Crystal record: LaCeInGe2 (Cmmm)

This crystal was built from La2InGe2 (P4/mbm) by replacing 50% of the La by Ce in an ordered pattern.

Method
PBEsol: plane-wave DFT (our DFT code), gave the structure
HSE06: hybrid DFT (our DFT code), relaxed for itself
PBEsol+SOC: plane-wave DFT (VASP), at the PBEsol geometry

Computing times, on virtual CPUs of a shared AMD EPYC server
Method | k-points | One run
PBEsol (our DFT code) | 4×4×7 | 98 s on 2 CPUs
PBEsol+SOC (VASP) | 4×4×7 | not given
HSE06 (our DFT code) | 4×4×7 | 8.1 min on 16 CPUs
One run is the wall time to compute the 10-atom cell from scratch, at fixed geometry with those k-points, plus any analysis of its bands, orbitals and charges, which differs between methods.

HSE06 tends to make a metal's bands too wide and its moments too large, so a GGA is often nearer to measurement. The density of states is a broadened average over interpolated bands, and can be 20% or more from the value at the Fermi level itself. Bulk LaCeInGe2 was computed with parallel spins. At its relaxed geometry under PBEsol, the lower of two antiparallel starts ends within 15 meV per magnetic atom, so the true order is left open.

Properties
Property | Method and value
Formation energy (eV/atom) | PBEsol gives −0.713
Spin moment per atom (μB) | PBEsol gives 0.12, HSE06 gives 0.20, PBEsol+SOC gives 0.12
Volume per atom (Å³) | PBEsol gives 24.30
Density of states within 0.4 eV of E_F (states/eV per atom) | PBEsol gives 2.04, HSE06 gives 0.40, PBEsol+SOC gives 1.82

It has no band gap in PBEsol, and the states at the Fermi level are mainly Ce f. It has none in HSE06 either. Local-orbital PBEsol in the program CP2K has no result, as it didn't converge within the allowed steps.

Stability
At 0 K, the machine-learned potential MACE-MPA-0 finds no imaginary vibration in a supercell of 20 atoms. Its PBEsol energy of mixing from La2InGe2 and Ce2InGe2 in the P4/mbm structure is +8 meV/atom.

Structure
data_LaCeInGe2
_symmetry_space_group_name_H-M 'Cmmm'
_symmetry_Int_Tables_number 65
_cell_length_a 10.442
_cell_length_b 10.663
_cell_length_c 4.364
_cell_angle_alpha 90
_cell_angle_beta 90
_cell_angle_gamma 90
loop_
_atom_site_label
_atom_site_fract_x
_atom_site_fract_y
_atom_site_fract_z
Ge1 0.1238 0 0.5
Ge2 0 0.3835 0.5
In1 0.25 0.25 0.5
Ce1 0.3224 0 0
La1 0 0.1792 0